Relaxed structures: RuCoSi2

Films of RuCoSi2 with (110) faces were cut to different thicknesses. Each has the bulk's composition, and bare surfaces. The in-plane lattice was held at the bulk's, and all atoms relaxed.

RuCoSi2 (P4/mmm), relaxed in PBE (VASP):
{"group": "P4/mmm", "cell": {"a": 2.903, "c": 5.57}, "sites": [["Co", "1b", 0, 0, 0.5], ["Ru", "1a", 0, 0, 0], ["Si", "2h", 0.5, 0.5, 0.2661]]}

The (110) surface of RuCoSi2 (P4/mmm), 4.1 Å film, relaxed in PBE (VASP):
8
Lattice="5.57 0 0 0 4.1054 0 0 0 15.057" pbc="T T F"
Si 1.447 0 6.511
Si 4.123 0 6.511
Ru 0 2.053 6.517
Co 2.785 2.053 6.614
Co 2.785 0 8.443
Ru 0 0 8.54
Si 1.447 2.053 8.546
Si 4.123 2.053 8.546

The (110) surface of RuCoSi2 (P4/mmm), 6.2 Å film, relaxed in PBE (VASP):
12
Lattice="5.57 0 0 0 4.1054 0 0 0 17.1139" pbc="T T F"
Si 1.491 0 6.462
Si 4.079 0 6.462
Ru 0 2.053 6.56
Co 2.785 2.053 6.715
Ru 0 0 8.557
Co 2.785 0 8.557
Si 1.413 2.053 8.557
Si 4.157 2.053 8.557
Co 2.785 2.053 10.399
Ru 0 2.053 10.554
Si 1.491 0 10.651
Si 4.079 0 10.651

The (110) surface of RuCoSi2 (P4/mmm), 8.2 Å film, relaxed in PBE (VASP):
16
Lattice="5.57 0 0 0 4.1054 0 0 0 19.1709" pbc="T T F"
Si 1.495 0 6.468
Si 4.075 0 6.468
Ru 0 2.053 6.572
Co 2.785 2.053 6.704
Si 1.44 2.053 8.536
Si 4.13 2.053 8.536
Ru 0 0 8.593
Co 2.785 0 8.649
Co 2.785 2.053 10.522
Si 1.44 0 10.635
Si 4.13 0 10.635
Ru 0 2.053 10.578
Co 2.785 0 12.467
Ru 0 0 12.599
Si 1.495 2.053 12.703
Si 4.075 2.053 12.703
